Computed properties of TiCuGa (P-62m)

This crystal was modelled from HfRhGa (P-62m) by replacing Rh by Cu, then replacing Hf by Ti.

Method
The geometry is from r2SCAN (our DFT code, 500 eV cutoff) under symmetry constraints. Values from the hybrid HSE06 (our DFT code), PBEsol (our DFT code) and the machine-learned potential PET-OMat-S follow a separate relaxation.

Computing times, on virtual CPUs of a shared AMD EPYC server
Method | k-points | One run
r2SCAN (our DFT code) | 5×5×8 | 52 s on 1 CPU
r2SCAN (VASP) | 5×5×8 | not given
PBEsol (our DFT code) | 5×5×8 | 29 s on 1 CPU
OFR2 (VASP) | 5×5×8 | not given
r2SCAN+SOC (our DFT code) | 5×5×8 | 90 s on 1 CPU
HSE06 (our DFT code) | 5×5×8 | 76 s on 4 CPUs
PET-OMat-S | n/a | under 1 s on 1 CPU
One run is the wall time to compute the 9-atom cell from scratch, at fixed geometry with those k-points, plus any analysis of its bands, orbitals and charges, which differs between methods.

HSE06 tends to make a metal's bands too wide and its moments too large, so a GGA is often nearer to measurement. The density of states is a broadened average over interpolated bands, and can be 20% or more from the value at the Fermi level itself.

Structure
data_TiCuGa
_symmetry_space_group_name_H-M 'P-62m'
_symmetry_Int_Tables_number 189
_cell_length_a 6.307
_cell_length_b 6.307
_cell_length_c 3.764
_cell_angle_alpha 90
_cell_angle_beta 90
_cell_angle_gamma 120
loop_
_atom_site_label
_atom_site_fract_x
_atom_site_fract_y
_atom_site_fract_z
Ga1 0 0.2534 0.5
Cu1 0 0 0
Cu2 0.3333 0.6667 0.5
Ti1 0 0.5763 0

Properties
Formation energy (eV/atom): r2SCAN gives −0.323, HSE06 gives −0.275, PBEsol gives −0.321, PET-OMat-S gives −0.270
Volume per atom (Å³): r2SCAN gives 14.41, HSE06 gives 14.53, PBEsol gives 14.18, PET-OMat-S gives 14.77
Bulk modulus (GPa): PET-OMat-S gives 123
Density of states within 0.4 eV of E_F (states/eV per atom): r2SCAN gives 0.55, HSE06 gives 0.34, PBEsol gives 0.64

It has no band gap in r2SCAN, and the states at the Fermi level are mainly Ti d. It has none in HSE06 either.

Stability
At 0 K, PET-OMat-S finds no imaginary vibration in a supercell of 72 atoms.